Crystal record: Au3InGaSb (P21/m)

The starting structure is a calculated one from the Alexandria database (agm005036924).

The geometry is from r2SCAN (VASP, 450 eV cutoff) under symmetry constraints. Single-point runs followed with the hybrid HSE06 (VASP). Values from PBEsol (GPAW) and the machine-learned potential MACE-MPA-0 follow a separate relaxation.

Computing times, on virtual CPUs of a shared AMD EPYC server
Method | k-points | One run
r2SCAN (VASP) | 4×8×4 | not given
r2SCAN (GPAW) | 4×8×4 | 7.9 min on 8 CPUs
PBEsol (GPAW) | 4×8×4 | 2.3 min on 8 CPUs
r2SCAN+D3(BJ) (VASP) | 4×8×4 | not given
HSE06 (VASP) | 4×8×4 | not given
HSEsol (VASP) | 4×8×4 | not given
MACE-MPA-0 | n/a | under 1 s on 1 CPU
One run is the wall time to compute the 12-atom cell from scratch, at fixed geometry with those k-points, plus any analysis of its bands, orbitals and charges, which differs between methods. HSE06 (VASP) takes its exact exchange from every second k-point along each axis. HSEsol (VASP) takes its exact exchange from every second k-point along each axis.

HSE06 tends to make a metal's bands too wide and its moments too large, so a GGA is often nearer to measurement. The density of states is a broadened average over interpolated bands, and can be 20% or more from the value at the Fermi level itself.

The crystal is monoclinic (P21/m). Its primitive cell in fractional coordinates:
a, b, c = 7.75, 3.874, 8.266 Å; α, β, γ = 90°, 93.87°, 90°
Ga 0.8298 0.75 0.9982
Ga 0.1702 0.25 0.0018
In 0.4712 0.75 0.2972
In 0.5288 0.25 0.7028
Sb 0.1349 0.75 0.6662
Sb 0.8651 0.25 0.3338
Au 0.1021 0.75 0.2052
Au 0.8979 0.25 0.7948
Au 0.3834 0.75 0.9277
Au 0.6166 0.25 0.0723
Au 0.7372 0.75 0.549
Au 0.2628 0.25 0.451

Property | r2SCAN | HSE06 | PBEsol | MACE-MPA-0
Formation energy (eV/atom) | −0.138 | n/a | −0.171 | −0.149
Volume per atom (Å³) | 20.63 | n/a | 20.11 | 21.34
Bulk modulus (GPa) | n/a | n/a | n/a | 70
Density of states within 0.4 eV of E_F (states/eV per atom) | 0.37 | 0.31 | 0.38 | n/a

It has no band gap in r2SCAN. It has none in HSE06 or HSEsol either. TM in the program VASP has no result, as its relaxation didn't settle in 14 steps.

At 0 K, MACE-MPA-0 finds no imaginary vibration in a supercell of 24 atoms.